Crystal record: TaNbBiP (Imm2)

TaNbBiP was built from TaNbAsP (Imm2; itself made from NbP by substitution) by replacing As by Bi.

Method
We optimised the atoms and lattice with plane-wave PBEsol in VASP, keeping the symmetry. For comparison we relaxed it with the machine-learned potential PET-OMat-S.

Computing times, on virtual CPUs of a shared server
Method | k-points | One run
PBEsol (VASP) | 10×10×10 | 2.4 min on 1 CPU
SCAN (VASP) | 10×10×10 | 6 min on 2 CPUs
PET-OMat-S | n/a | under 1 s on 1 CPU
One run is the wall time to compute the 4-atom cell from scratch, at fixed geometry with those k-points, plus any analysis of its bands, orbitals and charges, which differs between methods.

The density of states is a broadened average over interpolated bands, and can be 20% or more from the value at the Fermi level itself. The formation energy's elemental references include orthorhombic P. The Fermi velocity is from interpolated bands, which at times puts it 10 to 20% too low.

Structure
data_TaNbBiP
_symmetry_space_group_name_H-M 'Imm2'
_symmetry_Int_Tables_number 44
_cell_length_a 3.484
_cell_length_b 3.556
_cell_length_c 12.184
_cell_angle_alpha 90
_cell_angle_beta 90
_cell_angle_gamma 90
loop_
_atom_site_label
_atom_site_fract_x
_atom_site_fract_y
_atom_site_fract_z
P1 0 0.5 0.1684
Bi1 0 0 0.9143
Nb1 0 0 0.5219
Ta1 0.5 0 0.2302

Properties
Property | PBEsol | PET-OMat-S
Formation energy (eV/atom) | −0.270 | −0.167
Volume per atom (Å³) | 18.87 | 19.64
Bulk modulus (GPa) | n/a | 135
Density of states at E_F (states/eV per atom) | 0.32 | n/a
Mean Fermi velocity (10⁵ m/s) | 3.9 | n/a

It has no band gap in PBEsol, and the states at the Fermi level are mainly Nb d and Ta d.

Stability
At 0 K, PET-OMat-S finds no imaginary vibration in a supercell of 32 atoms.